Relaxed structures: MgGePBi

A uniaxial stress strained MgGePBi along [1-100]. Positive strain is tensile. Indices refer to the conventional cell of the ordered crystal (R3m). The atoms and the rest of the lattice relaxed, so that the only stress is the imposed one.

MgGePBi (R3m), -1.6% uniaxial strain along [1-100], relaxed in PBE (Quantum ESPRESSO) (doubtful: the k-mesh, or the interpolation on it, may be too coarse):
{"group": "Cm", "cell": {"a": 6.158, "b": 3.626, "c": 9.544, "beta": 102.54}, "sites": [["Bi", "2a", 0.1058, 0, 0.3292], ["Ge", "2a", 0.4967, 0.5, 0.98], ["Mg", "2a", 0.0277, 0.5, 0.5844], ["P", "2a", 0.1198, 0.5, 0.8564]]}

MgGePBi (R3m), -0.8% uniaxial strain along [1-100], relaxed in PBE (Quantum ESPRESSO) (doubtful: the k-mesh, or the interpolation on it, may be too coarse):
{"group": "Cm", "cell": {"a": 6.208, "b": 3.62, "c": 9.544, "beta": 102.58}, "sites": [["Bi", "2a", 0.1081, 0, 0.3299], ["Ge", "2a", 0.4948, 0.5, 0.9796], ["Mg", "2a", 0.0278, 0.5, 0.5843], ["P", "2a", 0.1193, 0.5, 0.8563]]}

MgGePBi (R3m), +0.8% uniaxial strain along [1-100], relaxed in PBE (Quantum ESPRESSO) (doubtful: the k-mesh, or the interpolation on it, may be too coarse):
{"group": "Cm", "cell": {"a": 6.308, "b": 3.608, "c": 9.541, "beta": 102.66}, "sites": [["Bi", "2a", 0.3878, 0.5, 0.6686], ["Ge", "2a", 0.0086, 0, 0.0215], ["Mg", "2a", 0.4719, 0, 0.4159], ["P", "2a", 0.3817, 0, 0.1441]]}

MgGePBi (R3m), +1.6% uniaxial strain along [1-100], relaxed in PBE (Quantum ESPRESSO) (doubtful: the k-mesh, or the interpolation on it, may be too coarse):
{"group": "Cm", "cell": {"a": 6.358, "b": 3.603, "c": 9.536, "beta": 102.61}, "sites": [["Bi", "2a", 0.3848, 0.5, 0.6678], ["Ge", "2a", 0.0111, 0, 0.022], ["Mg", "2a", 0.4712, 0, 0.416], ["P", "2a", 0.383, 0, 0.1443]]}

MgGePBi (R3m), +1.6% uniaxial strain along [1-100], other dimensions held, relaxed in PBE (Quantum ESPRESSO):
{"group": "Cm", "cell": {"a": 6.358, "b": 3.613, "c": 9.551, "beta": 102.82}, "sites": [["Bi", "2a", 0.4602, 0.5, 0.6345], ["Ge", "2a", 0.1007, 0, 0.0486], ["Mg", "2a", 0.2092, 0, 0.3781], ["P", "2a", 0.4798, 0, 0.1888]]}
